Relaxed structures: Co5NiAgCu

One point defect at a time was put into Co5NiAgCu: Ni vacancy; Ag vacancy. The perfect cell has 32 atoms. Its lattice was held, and the atoms relaxed.

Co5NiAgCu (P2), spin-polarized, relaxed in r2SCAN:
{"group": "P2", "cell": {"a": 4.314, "b": 5.245, "c": 4.317, "beta": 105.61}, "sites": [["Ag", "1d", 0.5, 0.5048, 0.5], ["Co", "1a", 0, 0.4927, 0], ["Co", "1b", 0, 0.2368, 0.5], ["Co", "1c", 0.5, 0.2327, 0], ["Co", "1c", 0.5, 0.7681, 0], ["Co", "1d", 0.5, 0.0052, 0.5], ["Cu", "1a", 0, 0.9956, 0], ["Ni", "1b", 0, 0.7641, 0.5]]}

Co5NiAgCu (P2), spin-polarized, relaxed in PBEsol:
{"group": "P2", "cell": {"a": 4.336, "b": 5.088, "c": 4.337, "beta": 108.37}, "sites": [["Ag", "1d", 0.5, 0.5043, 0.5], ["Co", "1a", 0, 0.492, 0], ["Co", "1b", 0, 0.2395, 0.5], ["Co", "1c", 0.5, 0.2337, 0], ["Co", "1c", 0.5, 0.7672, 0], ["Co", "1d", 0.5, 0.0059, 0.5], ["Cu", "1a", 0, 0.9961, 0], ["Ni", "1b", 0, 0.7613, 0.5]]}

A neutral Ni vacancy in Co5NiAgCu (P2), 32-atom cell, spin-polarized, relaxed in r2SCAN:
31
Lattice="3.0073 5.2454 4.264 -3.0073 5.2454 -4.264 -8.6225 0 -0.2964" pbc="T T T"
Ni -7.971 4.011 -2.354
Co -10.089 5.296 -2.447
Co -7.971 6.56 -2.354
Ag -5.801 2.651 -2.264
Co -5.852 5.296 -2.262
Ni -3.659 4.002 -2.206
Co -3.659 6.396 -2.206
Ag -1.518 2.651 -2.148
Co -8.628 2.555 -0.338
Co -6.479 6.507 -0.255
Cu -8.592 10.45 -0.311
Co -6.455 1.261 -0.19
Co -6.485 4.005 -0.202
Co -6.449 9.251 -0.243
Cu -4.313 10.442 -0.172
Co -2.155 1.205 -0.086
Co -4.273 2.578 -0.135
Co -2.164 4.06 -0.118
Cu -4.342 5.205 -0.133
Co -2.156 6.451 -0.062
Co -4.306 7.8 -0.107
Cu 0.002 5.197 0.024
Co -0.038 7.824 -0.013
Co -2.148 9.305 -0.03
Co -7.077 5.29 1.819
Ni -4.963 3.945 1.91
Co -4.963 6.494 1.91
Ag -2.644 2.719 1.962
Co -2.849 5.29 2
Co -0.652 6.441 2.058
Ag 1.34 2.719 2.154

A neutral Ni vacancy in Co5NiAgCu (P2), 32-atom cell, spin-polarized, relaxed in PBEsol:
31
Lattice="2.9265 5.0879 4.147 -2.9265 5.0879 -4.147 -8.6722 0 -0.09" pbc="T T T"
Co -10.112 5.147 -2.163
Ag -5.793 2.575 -2.086
Ni -7.967 3.886 -2.141
Ni -3.631 3.855 -2.096
Co -5.822 5.147 -2.119
Co -3.631 6.229 -2.096
Co -7.967 6.358 -2.141
Co -8.694 2.478 -0.128
Co -2.175 3.917 -0.061
Co -6.508 6.292 -0.094
Co -6.489 8.992 -0.088
Cu -8.656 10.136 -0.096
Cu -4.329 10.127 -0.075
Co -6.5 1.204 -0.041
Co -2.168 1.193 -0.031
Co -4.303 2.485 -0.02
Co -6.519 3.904 -0.047
Cu -4.352 5.048 -0.039
Cu -0.007 5.039 0.03
Co -2.168 6.281 -0.014
Co -4.315 7.566 -0.007
Co -0.033 7.573 -0.025
Co -2.161 9.005 0.016
Ag -2.739 2.628 2.024
Ni -5.041 3.83 2.006
Co -7.204 5.134 1.988
Co -2.878 5.134 2.024
Co -5.041 6.302 2.006
Ag -7.216 7.663 1.951
Ag 1.33 2.628 2.078
Co -0.705 6.27 2.051

A neutral Ag vacancy in Co5NiAgCu (P2), 32-atom cell, spin-polarized, relaxed in r2SCAN:
31
Lattice="3.0073 5.2454 4.264 -3.0073 5.2454 -4.264 -8.6225 0 -0.2964" pbc="T T T"
Co -8.073 6.579 -2.38
Ag -5.815 2.654 -2.28
Ni -7.969 4.035 -2.34
Co -5.815 5.276 -2.28
Ni -3.661 4.035 -2.22
Co -3.557 6.579 -2.18
Ag -1.504 2.65 -2.132
Co -1.504 5.334 -2.132
Co -8.643 7.833 -0.358
Cu -8.617 5.229 -0.299
Co -4.279 2.587 -0.165
Co -6.466 6.45 -0.218
Co -2.136 6.562 -0.166
Co -2.123 9.152 -0.187
Co -6.481 9.293 -0.219
Cu -4.306 10.46 -0.154
Co -2.156 1.205 -0.079
Co -6.487 1.317 -0.131
Co -6.5 3.906 -0.11
Co -2.141 4.048 -0.078
Cu -4.316 5.214 -0.143
Co -4.343 7.833 -0.132
Cu -0.005 10.474 0.003
Co 0.021 2.588 0.062
Ni -5.073 3.914 1.91
Co -4.966 6.468 1.916
Ag -2.808 2.653 1.984
Co -2.808 5.278 1.984
Ni -0.543 3.914 2.057
Co 1.504 5.218 2.132
Co -0.649 6.468 2.052

A neutral Ag vacancy in Co5NiAgCu (P2), 32-atom cell, spin-polarized, relaxed in PBEsol:
31
Lattice="2.9265 5.0879 4.147 -2.9265 5.0879 -4.147 -8.6722 0 -0.09" pbc="T T T"
Co -8.066 6.391 -2.156
Ag -5.799 2.575 -2.118
Ag -1.463 2.563 -2.074
Ni -7.969 3.9 -2.127
Ni -3.63 3.9 -2.11
Co -5.799 5.126 -2.118
Co -1.463 5.204 -2.074
Co -3.532 6.391 -2.081
Co -4.311 2.505 -0.059
Cu -8.671 5.076 -0.09
Co -6.499 6.254 -0.072
Co -2.147 6.361 -0.107
Co -0.068 7.599 -0.081
Co -2.132 8.883 -0.132
Co -6.509 9.006 -0.074
Co -2.173 1.166 -0.018
Co -6.525 1.273 0.017
Co -8.604 2.511 -0.009
Co -6.541 3.795 0.042
Co -2.163 3.918 -0.016
Cu -4.341 5.06 -0.047
Co -4.361 7.593 -0.031
Cu -4.332 10.148 -0.043
Cu -0.001 10.164 0
Ag -2.873 2.567 2.029
Ni -5.129 3.8 2.007
Co -2.873 5.115 2.029
Co -5.038 6.282 2.002
Ni -0.617 3.8 2.05
Co 1.463 5.035 2.074
Co -0.707 6.282 2.055
